Relaxed structures: Ag2HgSnS2Se2

In Ag2HgSnS2Se2, a fraction x of the Se atoms was replaced by Te. Every composition used one cell of 8 atoms with 2 of these sites, and the atoms and the lattice relaxed.

Ag2HgSnS2Se2 (Fmm2), relaxed in optPBE-vdW (VASP):
{"group": "Fmm2", "cell": {"a": 8.375, "b": 8.621, "c": 12.242}, "sites": [["Ag", "8b", 0.25, 0.25, 0.0008], ["Hg", "4a", 0, 0, 0.2362], ["S", "8d", 0.2367, 0, 0.6119], ["Se", "8c", 0, 0.2402, 0.8625], ["Sn", "4a", 0, 0, 0.7338]]}

Ag2HgSnS2Se2 (Fmm2), relaxed in r2SCAN+D3(BJ) (our DFT code):
{"group": "Fmm2", "cell": {"a": 8.167, "b": 8.414, "c": 12.071}, "sites": [["Ag", "8b", 0.25, 0.25, 0.4992], ["Hg", "4a", 0, 0, 0.7655], ["S", "8d", 0.2373, 0, 0.3868], ["Se", "8c", 0, 0.2415, 0.1384], ["Sn", "4a", 0, 0, 0.265]]}

Ag2HgSnS2Se2 (Fmm2), relaxed in HISS+SOC (our DFT code):
{"group": "Fmm2", "cell": {"a": 8.145, "b": 8.358, "c": 12.266}, "sites": [["Ag", "8b", 0.25, 0.25, 0.4992], ["Hg", "4a", 0, 0, 0.2343], ["S", "8d", 0.2369, 0, 0.618], ["Se", "8c", 0, 0.2416, 0.8582], ["Sn", "4a", 0, 0, 0.7355]]}

Ag2HgSnS2Se2 (Fmm2), relaxed in optB88-vdW (CP2K):
{"group": "Fmm2", "cell": {"a": 8.369, "b": 8.614, "c": 12.21}, "sites": [["Ag", "8b", 0.25, 0.25, 0.499], ["Hg", "4a", 0, 0, 0.7663], ["S", "8d", 0.2365, 0, 0.3885], ["Se", "8c", 0, 0.2417, 0.1368], ["Sn", "4a", 0, 0, 0.2646]]}

Ag2HgSnS2TeSe (Cm), relaxed in PBEsol (our DFT code):
{"group": "Cm", "cell": {"a": 8.595, "b": 8.26, "c": 7.368, "beta": 125.05}, "sites": [["Ag", "4b", 0.2389, 0.233, 0.9877], ["Hg", "2a", 0.2691, 0.5, 0.5382], ["S", "4b", 0.3892, 0.239, 0.7827], ["Se", "2a", 0.3897, 0, 0.2832], ["Sn", "2a", 0.2777, 0, 0.5384], ["Te", "2a", 0.3866, 0.5, 0.2582]]}

Ag2HgSnS2TeSe (Cm), relaxed in optPBE-vdW (VASP):
{"group": "Cm", "cell": {"a": 8.828, "b": 8.475, "c": 7.547, "beta": 124.91}, "sites": [["Ag", "4b", 0.2366, 0.2325, 0.9887], ["Hg", "2a", 0.2687, 0.5, 0.5308], ["S", "4b", 0.3871, 0.2364, 0.7807], ["Se", "2a", 0.3901, 0, 0.288], ["Sn", "2a", 0.2802, 0, 0.5421], ["Te", "2a", 0.393, 0.5, 0.2592]]}

Ag2HgSnS2TeSe (Cm), relaxed in r2SCAN+D3(BJ) (our DFT code):
{"group": "Cm", "cell": {"a": 8.627, "b": 8.245, "c": 7.425, "beta": 124.76}, "sites": [["Ag", "4b", 0.2347, 0.2272, 0.9879], ["Hg", "2a", 0.2756, 0.5, 0.5362], ["S", "4b", 0.3845, 0.2369, 0.7786], ["Se", "2a", 0.396, 0, 0.294], ["Sn", "2a", 0.2782, 0, 0.5384], ["Te", "2a", 0.3912, 0.5, 0.2573]]}

Ag2HgSnS2TeSe (Cm), relaxed in HSE06 (our DFT code):
{"group": "Cm", "cell": {"a": 8.655, "b": 8.328, "c": 7.522, "beta": 124.64}, "sites": [["Ag", "4b", 0.2427, 0.2346, 0.9908], ["Hg", "2a", 0.2636, 0.5, 0.5316], ["S", "4b", 0.3855, 0.2364, 0.7724], ["Se", "2a", 0.3889, 0, 0.2925], ["Sn", "2a", 0.2776, 0, 0.5404], ["Te", "2a", 0.393, 0.5, 0.2678]]}

Ag2HgSnS2TeSe (Cm), relaxed in HISS+SOC (our DFT code):
{"group": "Cm", "cell": {"a": 8.588, "b": 8.232, "c": 7.513, "beta": 124.42}, "sites": [["Ag", "4b", 0.2429, 0.2335, 0.9907], ["Hg", "2a", 0.265, 0.5, 0.5344], ["S", "4b", 0.384, 0.2367, 0.7693], ["Se", "2a", 0.3916, 0, 0.2958], ["Sn", "2a", 0.2764, 0, 0.5385], ["Te", "2a", 0.3926, 0.5, 0.2701]]}

Ag2HgSnS2TeSe (Cm), relaxed in optB88-vdW (CP2K):
{"group": "Cm", "cell": {"a": 8.827, "b": 8.449, "c": 7.538, "beta": 124.85}, "sites": [["Ag", "4b", 0.2669, 0.2724, 0.0137], ["Hg", "2a", 0.2241, 0, 0.4604], ["S", "4b", 0.114, 0.2641, 0.2181], ["Se", "2a", 0.1049, 0.5, 0.7104], ["Sn", "2a", 0.2211, 0.5, 0.4626], ["Te", "2a", 0.1087, 0, 0.7441]]}

Ag2HgSnS2Te2 (Fmm2), relaxed in r2SCAN+D3(BJ) (our DFT code):
{"group": "Fmm2", "cell": {"a": 8.418, "b": 8.86, "c": 12.263}, "sites": [["Ag", "8b", 0.25, 0.25, 0.4884], ["Hg", "4a", 0, 0, 0.77], ["S", "8d", 0.2365, 0, 0.3915], ["Sn", "4a", 0, 0, 0.2747], ["Te", "8c", 0, 0.2445, 0.1375]]}

Ag2HgSnS2Te2 (Fmm2), relaxed in HSE06 (our DFT code):
{"group": "Fmm2", "cell": {"a": 8.505, "b": 8.871, "c": 12.436}, "sites": [["Ag", "8b", 0.25, 0.25, 0.4906], ["Hg", "4a", 0, 0, 0.7654], ["S", "8d", 0.2357, 0, 0.3885], ["Sn", "4a", 0, 0, 0.2766], ["Te", "8c", 0, 0.2418, 0.1395]]}

Ag2HgSnS2Te2 (Fmm2), relaxed in HISS+SOC (our DFT code):
{"group": "Fmm2", "cell": {"a": 8.398, "b": 8.811, "c": 12.449}, "sites": [["Ag", "8b", 0.25, 0.25, 0.4902], ["Hg", "4a", 0, 0, 0.7673], ["S", "8d", 0.2361, 0, 0.3871], ["Sn", "4a", 0, 0, 0.2753], ["Te", "8c", 0, 0.2434, 0.1411]]}
